Tetragonal CaMgGa3 from first principles

The starting structure is a calculated one, made by putting other elements into a structure from the Materials Project or the Crystallography Open Database and relaxing it with the learned potential PET-OMat.

How was it computed?
Structure relaxed by r2SCAN in a DFT program. Relaxed separately: PBEsol.

Computing times, on virtual CPUs of a shared AMD EPYC server
Method | k-points | One run
r2SCAN | 9×9×9 | 54 s on 1 CPU
PBEsol | 9×9×9 | 36 s on 1 CPU
r2SCAN+SOC | 9×9×9 | 2.2 min on 1 CPU
HSE06 | 7×7×7 | 56 s on 4 CPUs
One run is the wall time to compute the 5-atom cell from scratch, at fixed geometry with those k-points, plus any analysis of its bands, orbitals and charges, which differs between methods.

The plasma energy is the unscreened one, from the bands' slopes on the Fermi surface, which was sampled on a fine grid of its own, and not on the k-mesh. It is not the plasmon's energy, which is shifted by transitions between bands. Among metals that have been measured, Drude fits to optical data mostly come within 10% of such values for simple and noble metals. They are up to about 40% lower for transition metals and their compounds, and lower still for strongly correlated ones. The mean over directions is a root mean square. The resistivity is only the part that phonons cause in a perfect, ordered crystal, by the Boltzmann equation with harmonic phonons and no thermal expansion. In tests, half of 74 compounds measured 1.1 to 2 times r2SCAN's value, or 1.2 to 2.1 times PBEsol's, in part from their defects. A quarter measured more, carbides often several times as much, and a few about a third less than was computed. The mean over directions is the inverse of the mean conductivity, and is near a polycrystal's value.

Where are the atoms?
The crystal is tetragonal (I-4m2). Its primitive cell in POSCAR format:
CaMgGa3
1.0
0 -4.2553 0
-4.2553 0 0
2.1277 -2.1277 -5.6907
Mg Ca Ga
1 1 3
Direct
0.25 0.25 0.5
0 0 0
0.75 0.75 0.5
0.392 0.608 0.216
0.608 0.392 0.784

What does the calculation predict?
Property | Method and value
Formation energy (eV/atom) | r2SCAN gives −0.439, PBEsol gives −0.398
Volume per atom (Å³) | r2SCAN gives 20.61, PBEsol gives 20.33
Resistivity from phonons at 300 K (mean over directions), in μΩ cm | r2SCAN gives 14.3, PBEsol gives 15.3
Drude plasma energy (mean over directions), in eV | r2SCAN gives 4.73, PBEsol gives 4.72

It has no band gap in r2SCAN. It has none in HSE06 either.

What is known of its stability?
At 0 K, r2SCAN finds no imaginary vibration in a supercell of 135 atoms.